Relaxed structures: MgHfFe4

In MgHfFe4, one Hf atom in 4 was replaced by Sc, Ti or Zr. All runs used one cell of 24 atoms, in which the atoms and the lattice relaxed.

MgHfFe4 (F-43m), spin-polarized, relaxed in optPBE-vdW (VASP):
{"group": "F-43m", "cell": {"a": 6.893}, "sites": [["Fe", "16e", 0.1257, 0.1257, 0.3743], ["Hf", "4d", 0.25, 0.25, 0.75], ["Mg", "4a", 0, 0, 0]]}

Sc substituting for Hf in MgHfFe4 (F-43m), 1 in 4, spin-polarized, relaxed in r2SCAN (VASP):
{"group": "P-43m", "cell": {"a": 7.0}, "sites": [["Fe", "4e", 0.3745, 0.3745, 0.6255], ["Fe", "12i", 0.1275, 0.1275, 0.6238], ["Hf", "3c", 0, 0.5, 0.5], ["Mg", "4e", 0.2491, 0.2491, 0.2491], ["Sc", "1a", 0, 0, 0]]}

Sc substituting for Hf in MgHfFe4 (F-43m), 1 in 4, spin-polarized, relaxed in PBEsol (VASP):
{"group": "P-43m", "cell": {"a": 6.786}, "sites": [["Fe", "4e", 0.3759, 0.3759, 0.6241], ["Fe", "12i", 0.1255, 0.1255, 0.6227], ["Hf", "3c", 0, 0.5, 0.5], ["Mg", "4e", 0.2481, 0.2481, 0.2481], ["Sc", "1a", 0, 0, 0]]}

Sc substituting for Hf in MgHfFe4 (F-43m), 1 in 4, spin-polarized, relaxed in optPBE-vdW (VASP):
{"group": "P-43m", "cell": {"a": 6.897}, "sites": [["Fe", "4e", 0.376, 0.376, 0.624], ["Fe", "12i", 0.1254, 0.1254, 0.6229], ["Hf", "3c", 0, 0.5, 0.5], ["Mg", "4e", 0.2482, 0.2482, 0.2482], ["Sc", "1a", 0, 0, 0]]}

Ti substituting for Hf in MgHfFe4 (F-43m), 1 in 4, spin-polarized, relaxed in r2SCAN (VASP) (doubtful):
{"group": "P-43m", "cell": {"a": 6.937}, "sites": [["Fe", "4e", 0.3727, 0.3727, 0.6273], ["Fe", "12i", 0.1247, 0.1247, 0.6259], ["Hf", "3c", 0, 0.5, 0.5], ["Mg", "4e", 0.2473, 0.2473, 0.2473], ["Ti", "1a", 0, 0, 0]]}

Ti substituting for Hf in MgHfFe4 (F-43m), 1 in 4, spin-polarized, relaxed in PBEsol (VASP) (doubtful):
{"group": "P-43m", "cell": {"a": 6.759}, "sites": [["Fe", "4e", 0.3753, 0.3753, 0.6247], ["Fe", "12i", 0.1234, 0.1234, 0.6264], ["Hf", "3c", 0, 0.5, 0.5], ["Mg", "4e", 0.2471, 0.2471, 0.2471], ["Ti", "1a", 0, 0, 0]]}

Ti substituting for Hf in MgHfFe4 (F-43m), 1 in 4, spin-polarized, relaxed in optPBE-vdW (VASP) (doubtful):
{"group": "P-43m", "cell": {"a": 6.867}, "sites": [["Fe", "4e", 0.3753, 0.3753, 0.6247], ["Fe", "12i", 0.1233, 0.1233, 0.6261], ["Hf", "3c", 0, 0.5, 0.5], ["Mg", "4e", 0.2469, 0.2469, 0.2469], ["Ti", "1a", 0, 0, 0]]}

Zr substituting for Hf in MgHfFe4 (F-43m), 1 in 4, spin-polarized, relaxed in r2SCAN (VASP):
{"group": "P-43m", "cell": {"a": 6.99}, "sites": [["Fe", "4e", 0.3732, 0.3732, 0.6268], ["Fe", "12i", 0.1267, 0.1267, 0.6238], ["Hf", "3c", 0, 0.5, 0.5], ["Mg", "4e", 0.2504, 0.2504, 0.2504], ["Zr", "1a", 0, 0, 0]]}

Zr substituting for Hf in MgHfFe4 (F-43m), 1 in 4, spin-polarized, relaxed in PBEsol (VASP):
{"group": "P-43m", "cell": {"a": 6.793}, "sites": [["Fe", "4e", 0.3758, 0.3758, 0.6242], ["Fe", "12i", 0.1249, 0.1249, 0.6234], ["Hf", "3c", 0, 0.5, 0.5], ["Mg", "4e", 0.2502, 0.2502, 0.2502], ["Zr", "1a", 0, 0, 0]]}

Zr substituting for Hf in MgHfFe4 (F-43m), 1 in 4, spin-polarized, relaxed in optPBE-vdW (VASP):
{"group": "P-43m", "cell": {"a": 6.901}, "sites": [["Fe", "4e", 0.3758, 0.3758, 0.6242], ["Fe", "12i", 0.1248, 0.1248, 0.6233], ["Hf", "3c", 0, 0.5, 0.5], ["Mg", "4e", 0.2502, 0.2502, 0.2502], ["Zr", "1a", 0, 0, 0]]}
